Relaxed structures: SrAgCu

Films of SrAgCu with (100) faces were cut to different thicknesses. Each has the bulk's composition, and bare surfaces. The in-plane lattice was held at the bulk's, and all atoms relaxed.

The (100) surface of SrAgCu (I-4m2), 4.3 Å film, relaxed in r2SCAN:
12
Lattice="15.8603 0 0 0 4.3189 0 0 0 15.1351" pbc="T T F"
Ag 10.668 0 6.14
Sr 8.011 2.159 6.298
Ag 13.362 0 6.709
Sr 3.666 0 6.768
Cu 1.168 2.159 6.949
Cu 14.673 2.159 7.033
Cu 6.742 0 8.102
Cu 9.098 0 8.186
Ag 5.431 2.159 8.426
Sr 11.596 2.159 8.367
Sr 0.08 0 8.837
Ag 2.738 2.159 8.995

The (100) surface of SrAgCu (I-4m2), 4.3 Å film, relaxed in PBEsol:
12
Lattice="15.7318 0 0 0 4.264 0 0 0 15.1351" pbc="T T F"
Ag 10.566 0 6.158
Sr 7.96 2.132 6.345
Ag 13.233 0 6.717
Sr 3.635 0 6.784
Cu 1.177 2.132 6.92
Cu 14.558 2.132 7.013
Cu 6.693 0 8.122
Cu 9.042 0 8.215
Ag 5.367 2.132 8.418
Sr 11.501 2.132 8.351
Sr 0.094 0 8.79
Ag 2.7 2.132 8.977

The (100) surface of SrAgCu (I-4m2), 6.4 Å film, relaxed in r2SCAN:
18
Lattice="15.8603 0 0 0 4.3189 0 0 0 17.2702" pbc="T T F"
Ag 13.327 0 6.431
Sr 3.788 0 6.547
Ag 10.593 0 6.546
Cu 1.161 2.159 6.553
Sr 8.011 2.159 6.623
Cu 14.659 2.159 6.564
Cu 6.714 0 8.635
Cu 9.111 0 8.635
Sr 15.808 0 8.635
Ag 2.584 2.159 8.635
Ag 5.323 2.159 8.635
Sr 12.021 2.159 8.635
Sr 8.011 2.159 10.647
Sr 3.788 0 10.723
Ag 10.593 0 10.724
Cu 1.161 2.159 10.717
Cu 14.659 2.159 10.706
Ag 13.327 0 10.839

The (100) surface of SrAgCu (I-4m2), 6.4 Å film, relaxed in PBEsol:
18
Lattice="15.7318 0 0 0 4.264 0 0 0 17.2702" pbc="T T F"
Ag 10.5 0 6.546
Ag 13.204 0 6.472
Sr 3.758 0 6.588
Cu 1.161 2.132 6.558
Cu 14.539 2.132 6.609
Sr 7.955 2.132 6.661
Cu 6.666 0 8.635
Cu 9.055 0 8.635
Sr 15.689 0 8.635
Ag 2.56 2.132 8.635
Ag 5.275 2.132 8.635
Sr 11.903 2.132 8.635
Sr 7.955 2.132 10.609
Sr 3.758 0 10.682
Ag 10.5 0 10.724
Cu 1.161 2.132 10.712
Cu 14.539 2.132 10.662
Ag 13.204 0 10.798

The (100) surface of SrAgCu (I-4m2), 8.5 Å film, relaxed in r2SCAN:
24
Lattice="15.8603 0 0 0 4.3189 0 0 0 19.4053" pbc="T T F"
Ag 10.601 0 6.374
Ag 13.356 0 6.437
Cu 1.186 2.159 6.643
Sr 7.995 2.159 6.59
Cu 14.686 2.159 6.628
Sr 3.764 0 6.667
Cu 6.721 0 8.485
Cu 9.118 0 8.494
Ag 5.321 2.159 8.539
Sr 11.942 2.159 8.509
Sr 15.829 0 8.684
Ag 2.574 2.159 8.773
Ag 10.504 0 10.633
Sr 7.899 2.159 10.722
Sr 4.012 0 10.897
Ag 13.251 0 10.867
Cu 1.188 2.159 10.911
Cu 14.652 2.159 10.921
Sr 11.694 2.159 12.738
Sr 0.065 0 12.815
Cu 6.756 0 12.777
Cu 9.116 0 12.763
Ag 2.67 2.159 13.031
Ag 5.426 2.159 12.969

The (100) surface of SrAgCu (I-4m2), 8.5 Å film, relaxed in PBEsol:
24
Lattice="15.7318 0 0 0 4.264 0 0 0 19.4053" pbc="T T F"
Ag 10.505 0 6.403
Ag 13.227 0 6.482
Sr 3.745 0 6.725
Cu 1.187 2.132 6.654
Sr 7.928 2.132 6.657
Cu 14.566 2.132 6.676
Cu 6.67 0 8.536
Cu 9.052 0 8.514
Sr 11.836 2.132 8.518
Ag 5.273 2.132 8.582
Sr 15.71 0 8.683
Ag 2.559 2.132 8.773
Ag 10.424 0 10.632
Sr 7.844 2.132 10.722
Ag 13.138 0 10.823
Sr 3.97 0 10.887
Cu 1.186 2.132 10.892
Cu 14.536 2.132 10.869
Sr 0.062 0 12.748
Cu 6.7 0 12.729
Sr 11.611 2.132 12.681
Cu 9.053 0 12.751
Ag 5.361 2.132 12.923
Ag 2.639 2.132 13.002
